Relaxed structures: Ti2WGe2

One point defect at a time was put into Ti2WGe2: Ti vacancy; H interstitial; N interstitial. The perfect cell has 30 atoms. Its lattice was held, and the atoms relaxed.

A neutral Ti vacancy in Ti2WGe2 (P4/mbm), 30-atom cell, relaxed in r2SCAN:
{"group": "Amm2", "cell": {"a": 10.545, "b": 9.384, "c": 9.384}, "sites": [["Ge", "2b", 0.5, 0, 0.1345], ["Ge", "2b", 0.5, 0, 0.8697], ["Ge", "4c", 0.1449, 0, 0.8485], ["Ge", "4c", 0.1701, 0, 0.1259], ["Ge", "4e", 0.5, 0.1318, 0.5017], ["Ge", "8f", 0.1591, 0.1297, 0.5081], ["Ti", "2a", 0, 0, 0.3204], ["Ti", "4c", 0.3301, 0, 0.3324], ["Ti", "4c", 0.3316, 0, 0.674], ["Ti", "4d", 0, 0.169, 0.0028], ["Ti", "8f", 0.3317, 0.1729, 0.996], ["W", "4e", 0.5, 0.2499, 0.251], ["W", "8f", 0.1724, 0.2456, 0.254]]}

A neutral Ti vacancy in Ti2WGe2 (P4/mbm), 30-atom cell, relaxed in PBEsol:
{"group": "Amm2", "cell": {"a": 10.412, "b": 9.354, "c": 9.354}, "sites": [["Ge", "2b", 0.5, 0, 0.1346], ["Ge", "2b", 0.5, 0, 0.8692], ["Ge", "4c", 0.1425, 0, 0.8466], ["Ge", "4c", 0.1707, 0, 0.1259], ["Ge", "4e", 0.5, 0.1322, 0.5018], ["Ge", "8f", 0.1583, 0.1299, 0.5085], ["Ti", "2a", 0, 0, 0.3206], ["Ti", "4c", 0.33, 0, 0.333], ["Ti", "4c", 0.3316, 0, 0.6738], ["Ti", "4d", 0, 0.1681, 0.0043], ["Ti", "8f", 0.3315, 0.1724, 0.9954], ["W", "4e", 0.5, 0.2497, 0.251], ["W", "8f", 0.1718, 0.2453, 0.2542]]}

A neutral H interstitial in Ti2WGe2 (P4/mbm), 30-atom cell, relaxed in r2SCAN:
31
Lattice="6.6358 0 0 0 6.6358 0 0 0 10.5447" pbc="T T T"
H 6.122 0.165 0
Ti 2.223 1.165 0
Ti 5.481 2.19 0
Ti 1.158 4.406 0
Ti 4.427 5.508 0
W 3.307 3.327 1.745
W 6.62 0.003 1.83
Ge 4.173 0.892 1.787
Ge 0.87 2.434 1.765
Ge 5.747 4.199 1.756
Ge 2.42 5.763 1.757
Ti 2.171 1.133 3.529
Ti 5.49 2.197 3.524
Ti 1.125 4.449 3.52
Ti 4.438 5.502 3.518
W 6.627 0.005 5.272
Ge 4.188 0.881 5.272
Ge 0.867 2.445 5.272
W 3.307 3.319 5.272
Ge 5.746 4.205 5.272
Ge 2.429 5.756 5.272
Ti 2.171 1.133 7.016
Ti 5.49 2.197 7.02
Ti 1.125 4.449 7.025
Ti 4.438 5.502 7.026
W 6.62 0.003 8.715
Ge 4.173 0.892 8.758
Ge 0.87 2.434 8.779
W 3.307 3.327 8.8
Ge 5.747 4.199 8.788
Ge 2.42 5.763 8.788

A neutral H interstitial in Ti2WGe2 (P4/mbm), 30-atom cell, relaxed in PBEsol:
31
Lattice="6.6144 0 0 0 6.6144 0 0 0 10.4119" pbc="T T T"
H 6.077 0.173 0
Ti 2.214 1.155 0
Ti 5.467 2.186 0
Ti 1.148 4.395 0
Ti 4.409 5.49 0
Ge 0.87 2.425 1.744
W 3.297 3.315 1.727
Ge 5.728 4.188 1.735
Ge 2.412 5.742 1.736
W 6.601 0.002 1.817
Ge 4.164 0.89 1.765
Ti 2.169 1.128 3.485
Ti 5.476 2.193 3.481
Ti 1.12 4.432 3.477
Ti 4.42 5.485 3.476
W 6.607 0.005 5.206
Ge 4.177 0.879 5.206
Ge 0.867 2.434 5.206
W 3.298 3.309 5.206
Ge 5.727 4.193 5.206
Ge 2.419 5.736 5.206
Ti 2.169 1.128 6.927
Ti 5.476 2.193 6.931
Ti 1.12 4.432 6.935
Ti 4.42 5.485 6.936
W 6.601 0.002 8.595
Ge 4.164 0.89 8.647
Ge 0.87 2.425 8.668
W 3.297 3.315 8.685
Ge 5.728 4.188 8.676
Ge 2.412 5.742 8.676

A neutral N interstitial in Ti2WGe2 (P4/mbm), 30-atom cell, relaxed in r2SCAN:
{"group": "P4/m", "cell": {"a": 6.636, "c": 10.545}, "sites": [["Ge", "4k", 0.1334, 0.6318, 0.5], ["Ge", "8l", 0.1287, 0.6353, 0.1701], ["N", "1c", 0.5, 0.5, 0], ["Ti", "4j", 0.1714, 0.3298, 0], ["Ti", "8l", 0.1674, 0.3282, 0.3357], ["W", "1b", 0, 0, 0.5], ["W", "1d", 0.5, 0.5, 0.5], ["W", "2g", 0, 0, 0.1618], ["W", "2h", 0.5, 0.5, 0.1816]]}

A neutral N interstitial in Ti2WGe2 (P4/mbm), 30-atom cell, relaxed in PBEsol:
{"group": "P4/m", "cell": {"a": 6.614, "c": 10.412}, "sites": [["Ge", "4k", 0.1335, 0.6322, 0.5], ["Ge", "8l", 0.1283, 0.636, 0.1699], ["N", "1c", 0.5, 0.5, 0], ["Ti", "4j", 0.1757, 0.3332, 0], ["Ti", "8l", 0.1674, 0.3286, 0.3355], ["W", "1b", 0, 0, 0.5], ["W", "1d", 0.5, 0.5, 0.5], ["W", "2g", 0, 0, 0.162], ["W", "2h", 0.5, 0.5, 0.185]]}
